Hg2Be5S6Te (R3m)

Hg2Be5S6Te was derived from Hg2Zn5S6Te (R3m; itself made from ZnS by substitution) by replacing Zn by Be.

Quantum ESPRESSO relaxed the cell in PBEsol, with GBRV 1.5 ultrasoft PBEsol pseudopotentials, cutoffs of 45 Ry for the orbitals and 360 Ry for the density, and Gaussian smearing of 0.02 eV. A copy was also relaxed with the machine-learned potential PET-OMat-S.

Computing times, on virtual CPUs of a shared server
Method | k-points | One run
PBEsol (Quantum ESPRESSO) | 7×7×7 | 4.4 min on 8 CPUs
PET-OMat-S | n/a | under 1 s on 1 CPU
One run is the wall time to compute the 14-atom cell from scratch, at fixed geometry with those k-points, plus any analysis of its bands, orbitals and charges, which differs between methods.

The formation energy's elemental references include the S8 molecule.

The crystal is trigonal (R3m). Its primitive cell in extended XYZ format, in Å:
14
Lattice="3.6684 0 0 1.8342 -3.1769 0 -1.8342 1.059 -21.7733" pbc="T T T"
S 3.668 -2.118 -20.123
S 0 0 -16.363
S 1.834 -1.059 -12.547
S 3.668 -2.118 -9.847
S 0 0 -7.125
S 3.668 -2.118 -1.039
Be 0 0 -0.401
Be 3.668 -2.118 -11.935
Be 0 0 -9.208
Be 1.834 -1.059 -6.504
Be 3.668 -2.118 -3.093
Te 1.834 -1.059 -4.087
Hg 0 0 -18.792
Hg 1.834 -1.059 -15.019

Hg has 4 S at 2.43 to 2.51 Å.

At 0 K, PET-OMat-S finds a vibration that is very soft or unstable.

Formation energy (eV/atom): PBEsol gives −0.603, PET-OMat-S gives −0.564
Volume per atom (Å³): PBEsol gives 18.13, PET-OMat-S gives 18.75
Bulk modulus (GPa): PET-OMat-S gives 66

It has no band gap in PBEsol.